Computed properties of Pt7Ge (Fm-3m)

The starting structure is a calculated one from the Alexandria database (agm003299639).

The geometry is from r2SCAN (VASP, 500 eV cutoff) under symmetry constraints. Values from PBEsol (Quantum ESPRESSO) and the machine-learned potential PET-OMat-S follow a separate relaxation.

Computing times, on virtual CPUs of a shared AMD EPYC server
Method | k-points | One run
r2SCAN (VASP) | 8×8×8 | not given
r2SCAN (GPAW) | 8×8×8 | 2.1 min on 8 CPUs
PBEsol (Quantum ESPRESSO) | 8×8×8 | not given
LAK (VASP) | 8×8×8 | not given
v2-sregTM (VASP) | 8×8×8 | not given
PET-OMat-S | n/a | under 1 s on 1 CPU
One run is the wall time to compute the 8-atom cell from scratch, at fixed geometry with those k-points, plus any analysis of its bands, orbitals and charges, which differs between methods.

The density of states is a broadened average over interpolated bands, and can be 20% or more from the value at the Fermi level itself. The k-mesh alone can make changes of about 3% in the density of states, so its trend here is hardly resolved.

The crystal is cubic (Fm-3m). Its primitive cell in JSON:
{"lattice_angstrom": [[2.7864, 3.9406, -2.7864], [2.7864, 3.9406, 2.7864], [5.5729, 0.0, 0.0]], "species": ["Ge", "Pt", "Pt", "Pt", "Pt", "Pt", "Pt", "Pt"], "fractional": [[0.5, 0.5, 0.5], [0.0, 0.0, 0.0], [0.5, 0.0, 0.0], [0.5, 0.0, 0.5], [0.0, 0.5, 0.5], [0.0, 0.5, 0.0], [0.5, 0.5, 0.0], [0.0, 0.0, 0.5]]}

Formation energy (eV/atom): r2SCAN gives −0.127, PBEsol gives −0.152, PET-OMat-S gives −0.146
Volume per atom (Å³): r2SCAN gives 15.30, PBEsol gives 14.97, PET-OMat-S gives 15.59
Bulk modulus (GPa): PET-OMat-S gives 219
Density of states at E_F (states/eV per atom): r2SCAN gives 1.05, PBEsol gives 1.08

It has no band gap in r2SCAN, and the states at the Fermi level are mainly Pt d. The hybrid HSE06 in the program VASP has no result, as it failed a test of convergence.

At 0 K, PET-OMat-S finds it unstable, with imaginary vibration at the zone centre (down to 29i cm⁻¹).